Relaxed structures: Ca2Ga2O5

In Ca2Ga2O5, one Ga atom in 8 (4-fold site) was replaced by Zr or Hf. All runs used one cell of 36 atoms, in which the atoms and the lattice relaxed.

Zr substituting for Ga (4-fold site) in Ca2Ga2O5 (Ima2), 1 in 8, relaxed in r2SCAN:
36
Lattice="0 5.5579 5.3811 0 -5.5809 5.4049 7.4739 2.7905 -2.7024" pbc="T T T"
O 5.459 2.363 -0.257
Ca 1.565 0.092 -0.019
Ca 5.909 0.092 -0.019
O 7.263 4.15 1.262
O 3.737 -2.11 2.09
O 3.737 3.429 2.183
O 2.086 0.4 2.437
O 5.388 0.4 2.437
O 5.377 5.915 2.457
Ga 0.027 -0.02 2.602
Ga 7.447 -0.02 2.602
Ga 7.414 5.563 2.604
Ga 3.737 -0.336 2.775
Ca 1.556 2.632 2.762
Ca 5.918 2.632 2.762
Ga 3.737 5.23 2.93
O 0.237 -1.389 3.965
O 7.237 -1.389 3.965
O 0.164 4.181 3.958
O 7.31 4.181 3.958
O 3.737 -0.653 4.706
O 3.737 4.91 4.806
O 2.015 -3.218 5.148
O 2.1 2.422 5.153
O 5.374 2.422 5.153
Ca 1.569 0.196 5.327
Ca 5.905 0.196 5.327
Zr 3.737 -2.436 5.598
Ga 3.737 3.156 5.562
O 0.221 4.129 6.643
O 7.253 4.129 6.643
O 0.211 -1.431 6.667
O 2.097 0.334 7.862
Ga 0.06 -0.018 8.009
Ca 1.588 2.624 7.991
Ca 5.886 2.624 7.991

Zr substituting for Ga (4-fold site) in Ca2Ga2O5 (Ima2), 1 in 8, relaxed in PBEsol:
36
Lattice="0 5.5743 5.3887 0 -5.5917 5.4065 7.4162 2.7958 -2.7033" pbc="T T T"
O 5.39 2.337 -0.294
Ca 1.553 0.095 -0.008
Ca 5.863 0.095 -0.008
O 7.183 4.15 1.272
O 3.708 -2.121 2.099
O 3.708 3.442 2.176
O 2.076 0.431 2.411
O 5.34 0.431 2.411
O 5.333 5.957 2.43
Ga 0.039 -0.019 2.611
Ga 7.378 -0.019 2.611
Ga 7.365 5.577 2.616
Ga 3.708 -0.339 2.781
Ca 1.549 2.638 2.779
Ca 5.867 2.638 2.779
Ga 3.708 5.248 2.931
O 0.256 -1.387 3.977
O 7.16 -1.387 3.977
O 0.182 4.198 3.972
O 7.234 4.198 3.972
O 3.708 -0.646 4.724
O 3.708 4.93 4.815
O 2.026 -3.254 5.112
O 2.08 2.41 5.136
O 5.336 2.41 5.136
Ca 1.556 0.204 5.357
Ca 5.861 0.204 5.357
Zr 3.708 -2.432 5.597
Ga 3.708 3.166 5.569
O 0.233 -1.442 6.678
O 0.24 4.139 6.662
O 7.176 4.139 6.662
O 2.083 0.365 7.836
Ga 0.051 -0.014 8.022
Ca 1.576 2.627 8.019
Ca 5.84 2.627 8.019

Zr substituting for Ga (4-fold site) in Ca2Ga2O5 (Ima2), 1 in 8, relaxed in HSE06:
36
Lattice="0 5.5705 5.3955 0 -5.5914 5.417 7.4646 2.7957 -2.7085" pbc="T T T"
O 5.441 2.364 -0.255
Ca 1.565 0.094 -0.009
Ca 5.9 0.094 -0.009
O 7.255 4.158 1.266
O 3.732 -2.104 2.081
O 3.732 3.455 2.164
O 2.088 0.4 2.449
O 5.377 0.4 2.449
O 5.369 5.936 2.459
Ga 0.025 -0.021 2.612
Ga 7.439 -0.021 2.612
Ga 7.398 5.576 2.614
Ga 3.732 -0.343 2.787
Ca 1.56 2.629 2.78
Ca 5.905 2.629 2.78
Ga 3.732 5.245 2.932
O 0.235 -1.394 3.975
O 7.229 -1.394 3.975
O 0.17 4.191 3.968
O 7.295 4.191 3.968
O 3.732 -0.665 4.717
O 3.732 4.912 4.803
O 2.024 -3.227 5.162
O 2.102 2.424 5.164
O 5.363 2.424 5.164
Ca 1.564 0.205 5.345
Ca 5.901 0.205 5.345
Zr 3.732 -2.439 5.604
Ga 3.732 3.166 5.572
O 0.21 -1.433 6.683
O 0.22 4.14 6.661
O 7.245 4.14 6.661
O 2.095 0.345 7.876
Ga 0.066 -0.015 8.031
Ca 1.586 2.628 8.012
Ca 5.879 2.628 8.012

Hf substituting for Ga (4-fold site) in Ca2Ga2O5 (Ima2), 1 in 8, relaxed in r2SCAN:
36
Lattice="0 5.5644 5.3818 0 -5.5805 5.3985 7.4664 2.7902 -2.6992" pbc="T T T"
O 5.435 2.358 -0.262
Ca 1.567 0.092 -0.017
Ca 5.899 0.092 -0.017
O 7.25 4.151 1.264
O 3.733 -2.107 2.087
O 3.733 3.451 2.147
O 2.083 0.398 2.456
O 5.384 0.398 2.456
O 5.374 5.927 2.453
Ga 0.026 -0.02 2.603
Ga 7.441 -0.02 2.603
Ga 7.408 5.569 2.606
Ga 3.733 -0.339 2.784
Ca 1.559 2.635 2.759
Ca 5.907 2.635 2.759
Ga 3.733 5.244 2.923
O 0.229 -1.389 3.965
O 7.237 -1.389 3.965
O 0.17 4.187 3.959
O 7.296 4.187 3.959
O 3.733 -0.66 4.725
O 3.733 4.911 4.797
O 2.031 -3.223 5.136
O 2.096 2.426 5.15
O 5.37 2.426 5.15
Ca 1.565 0.2 5.326
Ca 5.901 0.2 5.326
Hf 3.733 -2.434 5.585
Ga 3.733 3.16 5.561
O 0.22 4.137 6.645
O 7.246 4.137 6.645
O 0.217 -1.43 6.663
O 2.093 0.347 7.852
Ga 0.059 -0.011 8.005
Ca 1.586 2.631 7.991
Ca 5.88 2.631 7.991

Hf substituting for Ga (4-fold site) in Ca2Ga2O5 (Ima2), 1 in 8, relaxed in PBEsol:
36
Lattice="0 5.5766 5.3875 0 -5.591 5.4024 7.411 2.7955 -2.7012" pbc="T T T"
O 5.376 2.336 -0.294
Ca 1.555 0.097 -0.006
Ca 5.856 0.097 -0.006
O 7.177 4.151 1.273
O 3.706 -2.12 2.096
O 3.706 3.453 2.15
O 2.075 0.428 2.422
O 5.336 0.428 2.422
O 5.331 5.963 2.427
Ga 0.036 -0.019 2.611
Ga 7.375 -0.019 2.611
Ga 7.362 5.58 2.616
Ga 3.706 -0.343 2.786
Ca 1.55 2.638 2.774
Ca 5.861 2.638 2.774
Ga 3.706 5.255 2.925
O 0.25 -1.387 3.976
O 7.161 -1.387 3.976
O 0.186 4.201 3.971
O 7.225 4.201 3.971
O 3.706 -0.655 4.735
O 3.706 4.929 4.807
O 2.035 -3.255 5.108
O 2.078 2.41 5.132
O 5.333 2.41 5.132
Ca 1.553 0.205 5.356
Ca 5.858 0.205 5.356
Hf 3.706 -2.43 5.59
Ga 3.706 3.167 5.566
O 0.234 -1.44 6.675
O 0.24 4.142 6.661
O 7.171 4.142 6.661
O 2.08 0.372 7.829
Ga 0.049 -0.011 8.018
Ca 1.575 2.631 8.018
Ca 5.836 2.631 8.018

Hf substituting for Ga (4-fold site) in Ca2Ga2O5 (Ima2), 1 in 8, relaxed in HSE06:
36
Lattice="0 5.5735 5.395 0 -5.5892 5.4112 7.4624 2.7946 -2.7056" pbc="T T T"
O 5.435 2.36 -0.257
Ca 1.567 0.094 -0.007
Ca 5.895 0.094 -0.007
O 7.25 4.159 1.268
O 3.731 -2.101 2.08
O 3.731 3.47 2.14
O 2.086 0.397 2.464
O 5.376 0.397 2.464
O 5.369 5.943 2.457
Ga 0.023 -0.021 2.612
Ga 7.44 -0.021 2.612
Ga 7.397 5.579 2.614
Ga 3.731 -0.345 2.795
Ca 1.561 2.63 2.776
Ca 5.901 2.63 2.776
Ga 3.731 5.253 2.927
O 0.228 -1.394 3.974
O 7.234 -1.394 3.974
O 0.173 4.194 3.967
O 7.289 4.194 3.967
O 3.731 -0.669 4.731
O 3.731 4.914 4.797
O 2.027 -3.229 5.154
O 2.101 2.427 5.16
O 5.362 2.427 5.16
Ca 1.562 0.208 5.342
Ca 5.9 0.208 5.342
Hf 3.731 -2.442 5.593
Ga 3.731 3.169 5.57
O 0.212 -1.43 6.679
O 0.222 4.144 6.659
O 7.241 4.144 6.659
O 2.093 0.353 7.868
Ga 0.065 -0.01 8.025
Ca 1.585 2.634 8.01
Ca 5.878 2.634 8.01
